Computed properties of SrScCuSeTe2 (Cmcm)

The starting structure is a calculated one from the Open Quantum Materials Database.

Method
Structure relaxed by HSE06 in our DFT code. Relaxed separately: r2SCAN (our DFT code), r2SCAN+D3(BJ)-ATM+SOC (our DFT code) and the machine-learned potential PET-OMat-S.

Computing times, on virtual CPUs of a shared AMD EPYC server
Method | k-points | One run
HSE06 (our DFT code) | 6×6×3 | 49 s on 8 CPUs
HSE06 (VASP) | 4×4×2 | not given
r2SCAN (our DFT code) | 6×6×3 | 90 s on 1 CPU
r2SCAN-L (VASP) | 6×6×3 | not given
r2SCAN+D3(BJ)-ATM+SOC (our DFT code) | 6×6×3 | 82 s on 4 CPUs
TM (VASP) | 6×6×3 | not given
PET-OMat-S | n/a | under 1 s on 1 CPU
One run is the wall time to compute the 12-atom cell from scratch, at fixed geometry with those k-points, plus any analysis of its bands, orbitals and charges, which differs between methods. Semilocal runs correct the energies, forces and stresses of HSE06 (VASP) for a coarse k-mesh, and a single run's time leaves them out.

Structure
Orthorhombic, Cmcm (No. 63), with a = 4.195 Å, b = 14.196 Å, c = 10.458 Å
Sc 4a (0, 0, 0)
Cu 4c (0, 0.4761, 1/4)
Se 4c (0, 0.0690, 1/4)
Sr 4c (0, 0.7353, 1/4)
Te 8f (0, 0.3611, 0.0547)

Sc has 2 Se at 2.79 and 4 Te at 2.94 Å.

Stability
At 0 K, PBEsol in our DFT code finds no imaginary vibration at the zone centre.

Properties
Band gap (eV): HSE06 gives 1.12, r2SCAN gives 0.60, r2SCAN+D3(BJ)-ATM+SOC gives 0.43
Formation energy (eV/atom): HSE06 gives −1.441, r2SCAN gives −1.433, r2SCAN+D3(BJ)-ATM+SOC gives −1.442, PET-OMat-S gives −1.224
Volume per atom (Å³): HSE06 gives 25.95, r2SCAN gives 26.00, r2SCAN+D3(BJ)-ATM+SOC gives 25.52, PET-OMat-S gives 26.12
Bulk modulus (GPa): PET-OMat-S gives 46
Harmonic-mean electron mass (m_e): r2SCAN gives 0.537
Harmonic-mean hole mass (m_e): r2SCAN gives 0.34
Shear modulus (GPa): PET-OMat-S gives 27
Debye temperature from elasticity (K): PET-OMat-S gives 244
Highest TO phonon at Γ (cm⁻¹): PET-OMat-S gives 220

In HSE06 the gap is indirect; the valence edge is mainly Te p, Cu d and Se p; the conduction edge is mainly Sc d.